Relaxed structures: GeIn2Te4

One point defect at a time was put into a sheet of GeIn2Te4: Ge vacancy; In vacancy; Ge-on-In antisite. The perfect cell has 28 atoms. Its lattice was held, and the atoms relaxed.

A neutral Ge vacancy in a sheet of GeIn2Te4, 28-atom cell, relaxed in r2SCAN (VASP):
27
Lattice="-8.5089 0 0 4.2545 -7.369 0 0 0 23.3492" pbc="T T F"
Te 0 0 6.511
Te 0 -7.323 6.584
Te -2.087 -3.708 6.584
Te 2.087 -3.708 6.584
In -4.254 -4.921 7.988
In -6.389 -1.224 7.988
In -2.12 -1.224 7.988
In 0 -4.913 8.28
Te -2.119 -6.136 10.057
Te 2.119 -6.136 10.057
Te -4.254 -2.456 10.064
Te 0 -2.466 10.057
Ge -2.127 -3.684 11.675
Ge 2.127 -3.684 11.675
Ge -4.254 0 11.675
Te -4.254 -4.903 13.292
Te 0 -4.913 13.286
Te -6.373 -1.233 13.292
Te -2.136 -1.233 13.292
In -4.254 -2.456 15.069
In -2.134 -6.145 15.361
In 2.134 -6.145 15.361
In 0 -2.448 15.361
Te -6.342 -3.661 16.765
Te -2.167 -3.661 16.765
Te -4.254 -0.046 16.765
Te 0 0 16.838

A neutral Ge vacancy in a sheet of GeIn2Te4, 28-atom cell, relaxed in PBEsol (GPAW):
27
Lattice="-8.388 0 0 4.194 -7.2643 0 0 0 23.3492" pbc="T T F"
Te 0 -7.206 6.634
Te -2.047 -3.661 6.634
Te 2.047 -3.661 6.634
Te 0 0 6.558
In -4.194 -4.853 8.059
In -6.3 -1.206 8.059
In -2.088 -1.206 8.059
In 0 -4.843 8.356
Te -2.116 -6.064 10.099
Te 2.116 -6.064 10.099
Te -4.194 -2.421 10.075
Te 0 -2.4 10.099
Ge -2.097 -3.632 11.675
Ge 2.097 -3.632 11.675
Ge -4.194 0 11.675
Te -4.194 -4.865 13.25
Te 0 -4.843 13.274
Te -6.31 -1.2 13.25
Te -2.078 -1.2 13.25
In -4.194 -2.421 14.993
In -2.106 -6.059 15.29
In 2.106 -6.059 15.29
In 0 -2.411 15.29
Te -6.241 -3.603 16.715
Te -2.147 -3.603 16.715
Te -4.194 -0.058 16.715
Te 0 0 16.791

A neutral In vacancy in a sheet of GeIn2Te4, 28-atom cell, relaxed in r2SCAN (VASP):
27
Lattice="-8.5089 0 0 4.2545 -7.369 0 0 0 23.3492" pbc="T T F"
Te 2.127 -3.684 6.356
Te -2.127 -3.375 6.732
Te -3.986 -0.155 6.732
Te -0.268 -0.155 6.732
In -4.197 -4.946 7.661
In -0.058 -4.946 7.661
In -6.382 -1.162 7.661
Te -2.127 -6.141 10.079
Te 2.127 -6.044 10.104
Te -4.339 -2.505 10.104
Te 0.084 -2.505 10.104
Ge -4.249 -7.366 11.631
Ge -0.005 -7.366 11.631
Ge -2.127 -3.691 11.631
Ge 2.127 -3.684 11.599
Te -2.127 -1.228 13.33
Te -4.234 -4.924 13.395
Te -0.02 -4.924 13.395
Te -6.382 -1.205 13.395
In -2.127 -6.141 15.381
In 2.127 -6.143 15.369
In -4.253 -2.455 15.369
In -0.002 -2.455 15.369
Te 2.127 -3.684 16.848
Te -2.127 -3.673 16.864
Te -4.245 -0.006 16.864
Te -0.01 -0.006 16.864

A neutral In vacancy in a sheet of GeIn2Te4, 28-atom cell, relaxed in PBEsol (GPAW):
27
Lattice="-8.388 0 0 4.194 -7.2643 0 0 0 23.3492" pbc="T T F"
Te 2.097 -3.632 6.438
Te -2.097 -3.245 6.841
Te -3.859 -0.194 6.841
Te -0.335 -0.194 6.841
In -4.165 -4.86 7.869
In -0.029 -4.86 7.869
In -6.291 -1.177 7.869
Te -2.097 -6.054 10.027
Te 2.097 -5.96 10.084
Te -4.275 -2.468 10.084
Te 0.081 -2.468 10.084
Ge -2.097 -3.632 11.617
Ge 2.097 -3.632 11.626
Ge -4.194 0 11.617
Ge 0 0 11.617
Te -4.165 -4.86 13.33
Te -0.029 -4.86 13.33
Te -6.291 -1.177 13.33
Te -2.097 -1.211 13.251
In -2.097 -6.054 15.321
In 2.097 -6.049 15.28
In -4.198 -2.423 15.28
In 0.004 -2.423 15.28
Te -2.097 -3.611 16.787
Te 2.097 -3.632 16.775
Te -4.176 -0.011 16.787
Te -0.018 -0.011 16.787

A neutral Ge-on-In antisite in a sheet of GeIn2Te4, 28-atom cell, relaxed in r2SCAN (VASP):
28
Lattice="-8.5089 0 0 4.2545 -7.369 0 0 0 23.3492" pbc="T T F"
Te 2.127 -3.684 6.511
Te -2.127 -3.581 6.495
Te -4.165 -0.052 6.495
Te -0.089 -0.052 6.495
In -4.235 -4.924 7.955
In -0.019 -4.924 7.955
In -6.382 -1.206 7.955
Ge -2.127 -1.228 7.958
Te -2.127 -6.141 9.958
Te 2.127 -6.081 10.051
Te -4.306 -2.486 10.051
Te 0.052 -2.486 10.051
Ge 2.127 -3.684 11.606
Ge -2.127 -3.65 11.668
Ge -4.224 -0.017 11.668
Ge -0.03 -0.017 11.668
Te -2.127 -1.228 13.293
Te -4.236 -4.923 13.372
Te -0.018 -4.923 13.372
Te -6.382 -1.207 13.372
In -2.127 -6.141 15.339
In 2.127 -6.101 15.388
In -4.289 -2.476 15.388
In 0.034 -2.476 15.388
Te -2.127 -3.677 16.837
Te -4.248 -0.004 16.837
Te -0.006 -0.004 16.837
Te 2.127 -3.684 16.923

A neutral Ge-on-In antisite in a sheet of GeIn2Te4, 28-atom cell, relaxed in PBEsol (GPAW):
28
Lattice="-8.388 0 0 4.194 -7.2643 0 0 0 23.3492" pbc="T T F"
Te 2.097 -3.632 6.506
Te -2.097 -3.499 6.595
Te -4.079 -0.067 6.595
Te -0.115 -0.067 6.595
In -4.201 -4.839 8.007
In 0.007 -4.839 8.007
In -6.291 -1.218 8.007
Ge -2.097 -1.211 8.139
Te -2.097 -6.054 10.011
Te 2.097 -6.007 10.057
Te -4.234 -2.445 10.057
Te 0.04 -2.445 10.057
Ge -2.097 -3.63 11.648
Ge -4.192 -0.001 11.648
Ge -0.002 -0.001 11.648
Ge 2.097 -3.632 11.665
Te -4.167 -4.858 13.321
Te -0.027 -4.858 13.321
Te -6.291 -1.18 13.321
Te -2.097 -1.211 13.281
In -2.097 -6.054 15.324
In 2.097 -6.047 15.298
In -4.199 -2.425 15.298
In 0.005 -2.425 15.298
Te -2.097 -3.618 16.797
Te 2.097 -3.632 16.797
Te -4.182 -0.007 16.797
Te -0.012 -0.007 16.797
